Relaxed structures: MoCo2B4

Films of MoCo2B4 with (100) faces were cut to different thicknesses. Each has the bulk's composition, and bare surfaces. The in-plane lattice was held at the bulk's, and all atoms relaxed.

The (100) surface of MoCo2B4 (Immm), 4.5 Å film, spin-polarized, relaxed in PBE (VASP):
21
Lattice="3.0659 0 0 0 12.4381 0 0 0 16.0242" pbc="T T F"
B 0 5.352 6.492
B 0 7.086 6.492
Mo 0 0 6.579
B 1.533 1.838 6.56
B 1.533 10.6 6.56
Co 1.533 3.874 6.711
Co 1.533 8.564 6.711
B 1.533 0.884 8.012
Co 0 2.259 8.012
B 0 4.366 8.012
Mo 1.533 6.219 8.012
B 0 8.072 8.012
Co 0 10.179 8.012
B 1.533 11.554 8.012
Co 1.533 3.874 9.313
Co 1.533 8.564 9.313
Mo 0 0 9.445
B 1.533 1.838 9.464
B 0 5.352 9.532
B 0 7.086 9.532
B 1.533 10.6 9.464

The (100) surface of MoCo2B4 (Immm), 6.0 Å film, relaxed in PBE (VASP):
28
Lattice="3.0659 0 0 0 12.4381 0 0 0 17.5363" pbc="T T F"
B 0 5.361 6.391
B 0 7.077 6.391
B 1.533 1.856 6.64
Co 1.533 3.887 6.627
Co 1.533 8.551 6.627
B 1.533 10.582 6.64
Mo 0 0 6.665
B 0 4.354 7.882
B 0 8.084 7.882
Co 0 2.295 7.995
Mo 1.533 6.219 7.967
Co 0 10.143 7.995
B 1.533 0.909 8.11
B 1.533 11.529 8.11
B 0 5.31 9.426
B 0 7.128 9.426
Co 1.533 3.924 9.541
Co 1.533 8.514 9.541
Mo 0 0 9.569
B 1.533 1.865 9.654
B 1.533 10.573 9.654
Co 0 2.332 10.909
B 0 4.363 10.897
Mo 1.533 6.219 10.871
B 0 8.075 10.897
Co 0 10.106 10.909
B 1.533 0.858 11.146
B 1.533 11.58 11.146

The (100) surface of MoCo2B4 (Immm), 6.0 Å film, relaxed in LDA (CP2K):
28
Lattice="3.0122 0 0 0 12.2568 0 0 0 17.5363" pbc="T T F"
B 0 5.272 6.425
B 0 6.984 6.425
Mo 0 0 6.683
B 1.506 1.841 6.666
Co 1.506 3.831 6.673
Co 1.506 8.426 6.673
B 1.506 10.416 6.666
B 0 4.281 7.906
B 0 7.976 7.906
Co 0 2.261 8.009
Mo 1.506 6.128 7.985
Co 0 9.996 8.009
B 1.506 0.899 8.112
B 1.506 11.357 8.112
B 0 5.229 9.425
B 0 7.028 9.425
Co 1.506 3.868 9.527
Co 1.506 8.389 9.527
Mo 0 0 9.551
B 1.506 1.848 9.631
B 1.506 10.409 9.631
Co 0 2.298 10.864
B 0 4.288 10.871
Mo 1.506 6.128 10.854
B 0 7.969 10.871
Co 0 9.959 10.864
B 1.506 0.856 11.112
B 1.506 11.401 11.112

The (100) surface of MoCo2B4 (Immm), 7.6 Å film, relaxed in PBE (VASP):
35
Lattice="3.0659 0 0 0 12.4381 0 0 0 19.0484" pbc="T T F"
B 0 5.361 6.482
B 0 7.077 6.482
Mo 0 0 6.579
B 1.533 1.864 6.572
B 1.533 10.574 6.572
Co 1.533 3.897 6.688
Co 1.533 8.541 6.688
B 1.533 0.904 8.024
Co 0 2.279 7.977
B 0 4.344 7.96
Mo 1.533 6.219 8.049
B 0 8.094 7.96
Co 0 10.159 7.977
B 1.533 11.534 8.024
Mo 0 0 9.524
B 1.533 1.87 9.524
Co 1.533 3.896 9.524
B 0 5.282 9.524
B 0 7.156 9.524
Co 1.533 8.542 9.524
B 1.533 10.568 9.524
B 1.533 0.904 11.024
Mo 1.533 6.219 10.999
B 1.533 11.534 11.024
Co 0 2.279 11.071
B 0 4.344 11.089
B 0 8.094 11.089
Co 0 10.159 11.071
Co 1.533 3.897 12.361
Co 1.533 8.541 12.361
Mo 0 0 12.469
B 1.533 1.864 12.476
B 1.533 10.574 12.476
B 0 5.361 12.567
B 0 7.077 12.567

The (100) surface of MoCo2B4 (Immm), 7.6 Å film, relaxed in LDA (CP2K):
35
Lattice="3.0122 0 0 0 12.2568 0 0 0 19.0484" pbc="T T F"
B 0 5.272 6.52
B 0 6.984 6.52
Mo 0 0 6.616
B 1.506 1.847 6.614
B 1.506 10.41 6.614
Co 1.506 3.839 6.746
Co 1.506 8.418 6.746
B 1.506 0.895 8.044
Co 0 2.245 8.002
B 0 4.27 7.987
B 0 7.986 7.987
Co 0 10.012 8.002
B 1.506 11.361 8.044
Mo 1.506 6.128 8.069
Mo 0 0 9.524
B 1.506 1.852 9.524
Co 1.506 3.839 9.524
B 0 5.204 9.524
B 0 7.053 9.524
Co 1.506 8.418 9.524
B 1.506 10.405 9.524
B 1.506 0.895 11.004
Co 0 2.245 11.047
Mo 1.506 6.128 10.979
Co 0 10.012 11.047
B 1.506 11.361 11.004
B 0 4.27 11.061
B 0 7.986 11.061
Co 1.506 3.839 12.303
Co 1.506 8.418 12.303
Mo 0 0 12.432
B 1.506 1.847 12.434
B 1.506 10.41 12.434
B 0 5.272 12.529
B 0 6.984 12.529
